Relaxed structures: TaNbCo4Mo2

In TaNbCo4Mo2, every Nb atom was replaced by Al, Ti, V or Zr. Each began in the structure of TaNbCo4Mo2, and the atoms and the lattice relaxed within its symmetry.

TaAlCo4Mo2 (P-4m2), unstable to distortion according to a learned potential, relaxed in PBEsol (VASP):
{"group": "P-4m2", "cell": {"a": 4.164, "c": 5.827}, "sites": [["Al", "1c", 0.5, 0.5, 0.5], ["Co", "1b", 0.5, 0.5, 0], ["Co", "1d", 0, 0, 0.5], ["Co", "2g", 0, 0.5, 0.2523], ["Mo", "2g", 0, 0.5, 0.7416], ["Ta", "1a", 0, 0, 0]]}

TaTiCo4Mo2 (P-4m2), relaxed in PBEsol (VASP):
{"group": "P-4m2", "cell": {"a": 4.158, "c": 5.902}, "sites": [["Co", "1b", 0.5, 0.5, 0], ["Co", "1d", 0, 0, 0.5], ["Co", "2g", 0, 0.5, 0.2531], ["Mo", "2g", 0, 0.5, 0.7403], ["Ta", "1a", 0, 0, 0], ["Ti", "1c", 0.5, 0.5, 0.5]]}

TaVCo4Mo2 (P-4m2), relaxed in PBEsol (VASP):
{"group": "P-4m2", "cell": {"a": 4.1, "c": 5.973}, "sites": [["Co", "1b", 0.5, 0.5, 0], ["Co", "1d", 0, 0, 0.5], ["Co", "2g", 0, 0.5, 0.2575], ["Mo", "2g", 0, 0.5, 0.7316], ["Ta", "1a", 0, 0, 0], ["V", "1c", 0.5, 0.5, 0.5]]}

TaZrCo4Mo2 (P-4m2), relaxed in PBEsol (VASP):
{"group": "P-4m2", "cell": {"a": 4.227, "c": 6.004}, "sites": [["Co", "1b", 0.5, 0.5, 0], ["Co", "1d", 0, 0, 0.5], ["Co", "2g", 0, 0.5, 0.239], ["Mo", "2g", 0, 0.5, 0.7547], ["Ta", "1a", 0, 0, 0], ["Zr", "1c", 0.5, 0.5, 0.5]]}

TaZrCo4Mo2 (P-4m2), held on the lattice of TaNbCo4Mo2, relaxed in r2SCAN (VASP):
{"group": "P-4m2", "cell": {"a": 4.227, "c": 5.976}, "sites": [["Co", "1b", 0.5, 0.5, 0], ["Co", "1d", 0, 0, 0.5], ["Co", "2g", 0, 0.5, 0.2394], ["Mo", "2g", 0, 0.5, 0.7545], ["Ta", "1a", 0, 0, 0], ["Zr", "1c", 0.5, 0.5, 0.5]]}

TaZrCo4Mo2 (P-4m2), held on the lattice of TaNbCo4Mo2, relaxed in PBEsol (VASP):
{"group": "P-4m2", "cell": {"a": 4.204, "c": 5.944}, "sites": [["Co", "1b", 0.5, 0.5, 0], ["Co", "1d", 0, 0, 0.5], ["Co", "2g", 0, 0.5, 0.2401], ["Mo", "2g", 0, 0.5, 0.7538], ["Ta", "1a", 0, 0, 0], ["Zr", "1c", 0.5, 0.5, 0.5]]}
